HfW2MoN4 (Pm)

This crystal was modelled from W3MoN4 (Pmn21; itself made from WN by substitution) by replacing 33.3% of the W by Hf in an ordered pattern.

We optimised the atoms and lattice with plane-wave LDA, keeping the symmetry. For comparison we relaxed it with the machine-learned potential PET-OMat-S and r2SCAN.

Computing times, on virtual CPUs of a shared Intel Xeon (Granite Rapids) server
Method | k-points | One run
LDA | 6×6×7 | 3.8 min on 2 CPUs
r2SCAN | 6×6×7 | 1.9 min on 6 CPUs
PET-OMat-S | n/a | under 1 s on 1 CPU
One run is the wall time to compute the 16-atom cell from scratch, at fixed geometry with those k-points, plus any analysis of its bands, orbitals and charges, which differs between methods.

The density of states is a broadened average over interpolated bands, and can be 20% or more from the value at the Fermi level itself.

The crystal is monoclinic (Pm). Its primitive cell in fractional coordinates:
a, b, c = 5.66, 5.765, 4.985 Å; α, β, γ = 90.06°, 90°, 90°
N 0.7506 0.3734 0.8286
N 0.2494 0.3734 0.8286
N 0.7538 0.8765 0.8249
N 0.2462 0.8765 0.8249
N 0.7488 0.1236 0.3344
N 0.2512 0.1236 0.3344
N 0.7466 0.6274 0.3408
N 0.2534 0.6274 0.3408
Mo 0.5 0.6227 0.0069
Mo 0 0.3715 0.5021
Hf 0 0.6241 0
Hf 0.5 0.1245 0.9981
W 0 0.1244 0.0002
W 0.5 0.3789 0.5017
W 0 0.8801 0.5012
W 0.5 0.8721 0.4988

At 0 K, PET-OMat-S finds no imaginary vibration in a supercell of 32 atoms. Its LDA energy of mixing from W3MoN4 and Hf3MoN4 in the Pmn21 structure is −92 meV/atom.

Property | Method and value
Formation energy (eV/atom) | LDA gives −0.987, PET-OMat-S gives −0.684, r2SCAN gives −0.707
Volume per atom (Å³) | LDA gives 10.17, PET-OMat-S gives 10.65, r2SCAN gives 10.52
Bulk modulus (GPa) | PET-OMat-S gives 334
Density of states within 0.4 eV of E_F (states/eV per atom) | LDA gives 0.40, r2SCAN gives 0.40

It has no band gap in LDA, and the states at the Fermi level are mainly W d and Mo d.